Relaxed structures: PdN6H12O4

In PdN6H12O4, every N atom was replaced by P or As. Each began in the structure of PdN6H12O4, and the atoms and the lattice relaxed within its symmetry.

PdP6H12O4 (C2/m), relaxed in rev-vdW-DF2 (VASP) (doubtful: two programs disagree under rev-vdW-DF2):
{"group": "C2/m", "cell": {"a": 12.21, "b": 7.86, "c": 7.047, "beta": 116.64}, "sites": [["H", "8j", 0.0195, 0.3496, 0.699], ["H", "8j", 0.125, 0.1792, 0.5057], ["H", "8j", 0.1564, 0.3516, 0.2956], ["O", "4i", 0.1983, 0.5, 0.7501], ["O", "4i", 0.216, 0, 0.8349], ["P", "4i", 0.1974, 0, 0.031], ["P", "8j", 0.067, 0.2332, 0.29], ["Pd", "2a", 0, 0, 0]]}

PdAs6H12O4 (C2/m), unstable to distortion according to a learned potential, relaxed in rev-vdW-DF2 (VASP) (doubtful: two programs disagree under rev-vdW-DF2):
{"group": "C2/m", "cell": {"a": 14.149, "b": 7.75, "c": 6.274, "beta": 106.01}, "sites": [["As", "4i", 0.1803, 0, 0.2353], ["As", "8j", 0.082, 0.2369, 0.8459], ["H", "8j", 0.087, 0.4002, 0.4276], ["H", "8j", 0.1306, 0.3481, 0.0519], ["H", "8j", 0.181, 0.159, 0.8353], ["O", "4i", 0.1295, 0.5, 0.4255], ["O", "4i", 0.1374, 0, 0.4572], ["Pd", "2a", 0, 0, 0]]}
